Relaxed structures: WMoO6

One point defect at a time was put into WMoO6: O vacancy (next to 1 W); W-on-Mo antisite. The perfect cell has 32 atoms. Its lattice was held, and the atoms relaxed.

A neutral O vacancy (next to 1 W) in WMoO6 (P4cc), 32-atom cell, relaxed in PBEsol (VASP) (doubtful: the cell's symmetry or starting geometry may have kept it from a lower structure):
{"group": "I4", "cell": {"a": 7.371, "c": 15.865}, "sites": [["Mo", "4b", 0, 0.5, 0.1375], ["Mo", "4b", 0, 0.5, 0.3903], ["O", "2a", 0, 0, 0.2407], ["O", "2a", 0, 0, 0.7527], ["O", "2a", 0, 0, 0.9963], ["O", "4b", 0, 0.5, 0.248], ["O", "4b", 0, 0.5, 0.4999], ["O", "8c", 0.0447, 0.2509, 0.1232], ["O", "8c", 0.0448, 0.2457, 0.6185], ["O", "8c", 0.0449, 0.7545, 0.3764], ["O", "8c", 0.0469, 0.749, 0.8763], ["W", "2a", 0, 0, 0.1126], ["W", "2a", 0, 0, 0.351], ["W", "2a", 0, 0, 0.6421], ["W", "2a", 0, 0, 0.8787]]}

A neutral W-on-Mo antisite in WMoO6 (P4cc), 32-atom cell, relaxed in PBEsol (VASP) (doubtful: the cell's symmetry or starting geometry may have kept it from a lower structure):
{"group": "I4", "cell": {"a": 7.371, "c": 15.865}, "sites": [["Mo", "2a", 0, 0, 0.3932], ["Mo", "2a", 0, 0, 0.6437], ["Mo", "2a", 0, 0, 0.8939], ["O", "2a", 0, 0, 0.0028], ["O", "2a", 0, 0, 0.2532], ["O", "2a", 0, 0, 0.5017], ["O", "2a", 0, 0, 0.7521], ["O", "4b", 0, 0.5, 0.2466], ["O", "4b", 0, 0.5, 0.4965], ["O", "8c", 0.0476, 0.2495, 0.3752], ["O", "8c", 0.0476, 0.2487, 0.8751], ["O", "8c", 0.0481, 0.7509, 0.6248], ["O", "8c", 0.0493, 0.7502, 0.1246], ["W", "2a", 0, 0, 0.1429], ["W", "4b", 0, 0.5, 0.1078], ["W", "4b", 0, 0.5, 0.358]]}
